Relaxed structures: InGaAs2

Biaxial strain was applied to InGaAs2 in the (11-20) plane. Positive strain is tensile. The atoms and the rest of the lattice relaxed, so that the only stress is the imposed one.

InGaAs2 (P3m1), -0.75% biaxial strain in the (11-20) plane, relaxed in r2SCAN (VASP):
{"group": "Cm", "cell": {"a": 7.136, "b": 4.172, "c": 6.812, "beta": 90.0}, "sites": [["As", "2a", 0.1682, 0.5, 0.888], ["As", "2a", 0.3314, 0, 0.3587], ["Ga", "2a", 0.3338, 0, 0.9997], ["In", "2a", 0.1665, 0.5, 0.5016]]}

InGaAs2 (P3m1), -0.75% biaxial strain in the (11-20) plane, relaxed in PBEsol (VASP):
{"group": "Cm", "cell": {"a": 7.121, "b": 4.166, "c": 6.797, "beta": 90.0}, "sites": [["As", "2a", 0.1685, 0.5, 0.8882], ["As", "2a", 0.3312, 0, 0.3588], ["Ga", "2a", 0.3339, 0, 0.999], ["In", "2a", 0.1665, 0.5, 0.502]]}

InGaAs2 (P3m1), +0.75% biaxial strain in the (11-20) plane, relaxed in r2SCAN (VASP):
{"group": "Cm", "cell": {"a": 7.243, "b": 4.132, "c": 6.915, "beta": 90.0}, "sites": [["As", "2a", 0.1651, 0.5, 0.6421], ["As", "2a", 0.3345, 0, 0.1129], ["Ga", "2a", 0.1668, 0.5, 0.9993], ["In", "2a", 0.3336, 0, 0.4977]]}

InGaAs2 (P3m1), +1.5% biaxial strain in the (11-20) plane, relaxed in r2SCAN (VASP):
{"group": "Cm", "cell": {"a": 7.297, "b": 4.114, "c": 6.967, "beta": 90.0}, "sites": [["As", "2a", 0.1637, 0.5, 0.6424], ["As", "2a", 0.3356, 0, 0.1134], ["Ga", "2a", 0.1671, 0.5, 0.9987], ["In", "2a", 0.3336, 0, 0.4976]]}

InGaAs2 (P3m1), +1.5% biaxial strain in the (11-20) plane, relaxed in LDA (GPAW):
{"group": "Cm", "cell": {"a": 7.217, "b": 4.064, "c": 6.886, "beta": 90.0}, "sites": [["As", "2a", 0.1632, 0.5, 0.6411], ["As", "2a", 0.3362, 0, 0.1144], ["Ga", "2a", 0.1673, 0.5, 0.9994], ["In", "2a", 0.3333, 0, 0.4972]]}

InGaAs2 (P3m1), +1.5% biaxial strain in the (11-20) plane, other dimensions held, relaxed in r2SCAN (VASP):
{"group": "Cm", "cell": {"a": 7.297, "b": 4.151, "c": 6.967, "beta": 90.0}, "sites": [["As", "2a", 0.1648, 0.5, 0.6419], ["As", "2a", 0.3348, 0, 0.1132], ["Ga", "2a", 0.1669, 0.5, 0.9988], ["In", "2a", 0.3335, 0, 0.4981]]}
